Trigonal PbZn2SSe2 from first principles

PbZn2SSe2 was modelled from PbCd2SSe2 (P-3m1; itself made from CdSe by substitution) by replacing Cd by Zn.

Our DFT code relaxed the cell in PBE, with our DFT code's soft PAW datasets, plane waves to 420 eV, Gaussian smearing of 0.1 eV. A copy was also relaxed with the machine-learned potential PET-OMAD-S, r2SCAN (our DFT code) and revPBE (VASP).

Computing times, on virtual CPUs of a shared Intel Xeon (Granite Rapids) server
Method | k-points | One run
PBE (our DFT code) | 10×10×4 | 37 s on 1 CPU
revPBE (VASP) | 10×10×4 | not given
r2SCAN (our DFT code) | 10×10×4 | 40 s on 1 CPU
PET-OMAD-S | n/a | under 1 s on 1 CPU
One run is the wall time to compute the 6-atom cell from scratch, at fixed geometry with those k-points, plus any analysis of its bands, orbitals and charges, which differs between methods.

A machine-learned potential finds that this structure, once disturbed, distorts and gains at least 145 meV per atom. The density of states is a broadened average over interpolated bands, and can be 20% or more from the value at the Fermi level itself. The formation energy's elemental references include the S8 molecule.

The crystal is trigonal (P-3m1). Its primitive cell in POSCAR format:
PbZn2SSe2
1.0
-1.9491 3.376 0
-1.9491 -3.376 0
0 0 9.8167
S Se Zn Pb
1 2 2 1
Direct
0 0 0.5
0.6667 0.3333 0.2094
0.3333 0.6667 0.7906
0.6667 0.3333 0.6446
0.3333 0.6667 0.3554
0 0 0

At 0 K, PBE finds it unstable, with imaginary vibration at the zone centre (down to 116i cm⁻¹).

Formation energy (eV/atom): PBE gives −0.429, PET-OMAD-S gives −0.448, r2SCAN gives −0.560, revPBE gives −0.378
Volume per atom (Å³): PBE gives 21.53, PET-OMAD-S gives 20.40, r2SCAN gives 21.02, revPBE gives 22.11
Bulk modulus (GPa): PBE gives 64, PET-OMAD-S gives 70
Density of states at E_F (states/eV per atom): PBE gives 0.06, r2SCAN gives 0.03, revPBE gives 0.05
Shear modulus (GPa): PBE gives 25, PET-OMAD-S gives 28
Highest phonon at Γ (cm⁻¹): PBE gives 212, PET-OMAD-S gives 222

It has no band gap in PBE.